Crystal record: LaAuO (P4/nmm)

The starting structure is a calculated one, made by putting other elements into a structure from the Materials Project or the Crystallography Open Database and relaxing it with the learned potential PET-OMat.

We optimised the atoms and lattice with plane-wave r2SCAN in VASP, keeping the symmetry. We then ran the hybrid HSE06 (VASP) on the result.

Computing times, on virtual CPUs of a shared AMD EPYC server
Method | k-points | One run
r2SCAN (VASP) | 6×6×3 | 5.4 min on 1 CPU
mBJ (VASP) | 6×6×3 | 17 min on 1 CPU
MS0 (VASP) | 6×6×3 | 2.3 min on 1 CPU
B3LYP (VASP) | 4×4×2 | 3 min on 12 CPUs
HSE06 (VASP) | 4×4×2 | 2.8 min on 12 CPUs
One run is the wall time to compute the 6-atom cell from scratch, at fixed geometry with those k-points, plus any analysis of its bands, orbitals and charges, which differs between methods.

For the thermal conductivity, force constants were fitted to randomly displaced supercells, with k-meshes of their own, for the phonons' Boltzmann equation with three-phonon, four-phonon and isotope scattering. The crystal is perfect, ordered and at its 0 K volume, and conduction and scattering by electrons are left out. With r2SCAN or PBEsol, half of about 90 measured crystals came within a fifth and nine in ten within a factor of 2, not counting the softest and most anharmonic, for which no value is given. Heat that tunnels between modes is added, by Wigner's formula. Where no program gave Born charges under r2SCAN, PBEsol's were used, which in eleven tests changed a value by up to 4%.

The crystal is tetragonal, P4/nmm (No. 129, origin choice 1), with a = 4.047 Å, c = 7.552 Å. Its sites are O 2a (0, 0, 0); La 2c (1/2, 0, 0.163); Au 2c (0, 1/2, 0.413).

At 0 K, r2SCAN finds no imaginary vibration at the zone centre, though the machine-learned potential SevenNet-l3i5+D3(BJ) finds a vibration that is very soft or unstable.

Property | Method and value
Band gap (eV) | r2SCAN gives 0.48, HSE06 gives 0.39
Formation energy (eV/atom) | r2SCAN gives −2.457
Volume per atom (Å³) | r2SCAN gives 20.61
Mean lattice thermal conductivity at 300 K (W/(m K)) | r2SCAN gives 2.18

In r2SCAN the gap is indirect; the valence edge is mainly Au s and O p; the conduction edge is mainly Au p and La d. The hybrid B3LYP in the program VASP disagrees on the band gap, giving 0.97 eV. PBEsol in the program VASP disagrees on the band gap, giving 0.14 eV.